Relaxed structures: InGa3N2As2

In InGa3N2As2 at 8 GPa, every N atom was replaced by P or Sb. Each began in the structure of InGa3N2As2, and the atoms and the lattice relaxed at 8 GPa within its symmetry.

InGa3N2As2 (R3m), at 8 GPa, relaxed in r2SCAN (VASP):
{"group": "R3m", "cell": {"a": 3.546, "c": 36.551}, "sites": [["As", "3a", 0, 0, 0.0526], ["As", "3a", 0, 0, 0.8112], ["Ga", "3a", 0, 0, 0.2544], ["Ga", "3a", 0, 0, 0.747], ["Ga", "3a", 0, 0, 0.987], ["In", "3a", 0, 0, 0.5164], ["N", "3a", 0, 0, 0.3071], ["N", "3a", 0, 0, 0.5743]]}

InGa3N2As2 (R3m), at 8 GPa, relaxed in PBEsol (VASP):
{"group": "R3m", "cell": {"a": 3.507, "c": 36.796}, "sites": [["As", "3a", 0, 0, 0.0517], ["As", "3a", 0, 0, 0.8112], ["Ga", "3a", 0, 0, 0.2544], ["Ga", "3a", 0, 0, 0.7476], ["Ga", "3a", 0, 0, 0.9864], ["In", "3a", 0, 0, 0.5173], ["N", "3a", 0, 0, 0.3068], ["N", "3a", 0, 0, 0.5747]]}

InGa3N2As2 (R3m), at 8 GPa, relaxed in optPBE-vdW (VASP):
{"group": "R3m", "cell": {"a": 3.588, "c": 37.038}, "sites": [["As", "3a", 0, 0, 0.1887], ["As", "3a", 0, 0, 0.9475], ["Ga", "3a", 0, 0, 0.0132], ["Ga", "3a", 0, 0, 0.253], ["Ga", "3a", 0, 0, 0.7456], ["In", "3a", 0, 0, 0.4833], ["N", "3a", 0, 0, 0.4257], ["N", "3a", 0, 0, 0.6931]]}

InGa3N2As2 (R3m), at 8 GPa, relaxed in HSE06 (VASP):
{"group": "R3m", "cell": {"a": 3.531, "c": 36.65}, "sites": [["As", "3a", 0, 0, 0.1887], ["As", "3a", 0, 0, 0.9476], ["Ga", "3a", 0, 0, 0.013], ["Ga", "3a", 0, 0, 0.2528], ["Ga", "3a", 0, 0, 0.7455], ["In", "3a", 0, 0, 0.4833], ["N", "3a", 0, 0, 0.4258], ["N", "3a", 0, 0, 0.6932]]}

InGa3N2As2 (R3m), at 8 GPa, relaxed in WC (SIESTA):
{"group": "R3m", "cell": {"a": 3.554, "c": 36.746}, "sites": [["As", "3a", 0, 0, 0.1886], ["As", "3a", 0, 0, 0.9479], ["Ga", "3a", 0, 0, 0.0135], ["Ga", "3a", 0, 0, 0.2529], ["Ga", "3a", 0, 0, 0.7456], ["In", "3a", 0, 0, 0.4831], ["N", "3a", 0, 0, 0.4253], ["N", "3a", 0, 0, 0.693]]}

InGa3P2As2 (R3m), at 8 GPa, relaxed in r2SCAN (VASP):
{"group": "R3m", "cell": {"a": 3.881, "c": 38.434}, "sites": [["As", "3a", 0, 0, 0.1914], ["As", "3a", 0, 0, 0.9402], ["Ga", "3a", 0, 0, 0.0023], ["Ga", "3a", 0, 0, 0.2529], ["Ga", "3a", 0, 0, 0.7472], ["In", "3a", 0, 0, 0.4965], ["P", "3a", 0, 0, 0.4322], ["P", "3a", 0, 0, 0.6872]]}

InGa3P2As2 (R3m), at 8 GPa, relaxed in PBEsol (VASP):
{"group": "R3m", "cell": {"a": 3.867, "c": 38.312}, "sites": [["As", "3a", 0, 0, 0.0596], ["As", "3a", 0, 0, 0.8086], ["Ga", "3a", 0, 0, 0.2527], ["Ga", "3a", 0, 0, 0.7471], ["Ga", "3a", 0, 0, 0.9975], ["In", "3a", 0, 0, 0.5037], ["P", "3a", 0, 0, 0.3127], ["P", "3a", 0, 0, 0.5679]]}

InGa3Sb2As2 (R3m), at 8 GPa, relaxed in r2SCAN (VASP):
{"group": "R3m", "cell": {"a": 4.102, "c": 40.273}, "sites": [["As", "3a", 0, 0, 0.1935], ["As", "3a", 0, 0, 0.9361], ["Ga", "3a", 0, 0, 0.2526], ["Ga", "3a", 0, 0, 0.7475], ["Ga", "3a", 0, 0, 0.9952], ["In", "3a", 0, 0, 0.5042], ["Sb", "3a", 0, 0, 0.4367], ["Sb", "3a", 0, 0, 0.6842]]}

InGa3Sb2As2 (R3m), at 8 GPa, relaxed in PBEsol (VASP):
{"group": "R3m", "cell": {"a": 4.088, "c": 40.1}, "sites": [["As", "3a", 0, 0, 0.0642], ["As", "3a", 0, 0, 0.8065], ["Ga", "3a", 0, 0, 0.005], ["Ga", "3a", 0, 0, 0.2525], ["Ga", "3a", 0, 0, 0.7472], ["In", "3a", 0, 0, 0.4957], ["Sb", "3a", 0, 0, 0.3157], ["Sb", "3a", 0, 0, 0.5632]]}

InGa3Sb2As2 (R3m), at 8 GPa, relaxed in optPBE-vdW (VASP):
{"group": "R3m", "cell": {"a": 4.15, "c": 40.706}, "sites": [["As", "3a", 0, 0, 0.1935], ["As", "3a", 0, 0, 0.9359], ["Ga", "3a", 0, 0, 0.2528], ["Ga", "3a", 0, 0, 0.7475], ["Ga", "3a", 0, 0, 0.9951], ["In", "3a", 0, 0, 0.5042], ["Sb", "3a", 0, 0, 0.4367], ["Sb", "3a", 0, 0, 0.6843]]}

InGa3Sb2As2 (R3m), at 8 GPa, relaxed in HSE06 (VASP):
{"group": "R3m", "cell": {"a": 4.099, "c": 40.297}, "sites": [["As", "3a", 0, 0, 0.1933], ["As", "3a", 0, 0, 0.9361], ["Ga", "3a", 0, 0, 0.2524], ["Ga", "3a", 0, 0, 0.7477], ["Ga", "3a", 0, 0, 0.9952], ["In", "3a", 0, 0, 0.5042], ["Sb", "3a", 0, 0, 0.4368], ["Sb", "3a", 0, 0, 0.6844]]}

InGa3Sb2As2 (R3m), at 8 GPa, relaxed in WC (SIESTA):
{"group": "R3m", "cell": {"a": 4.116, "c": 40.362}, "sites": [["As", "3a", 0, 0, 0.1934], ["As", "3a", 0, 0, 0.9359], ["Ga", "3a", 0, 0, 0.2527], ["Ga", "3a", 0, 0, 0.7476], ["Ga", "3a", 0, 0, 0.9952], ["In", "3a", 0, 0, 0.5041], ["Sb", "3a", 0, 0, 0.4367], ["Sb", "3a", 0, 0, 0.6843]]}
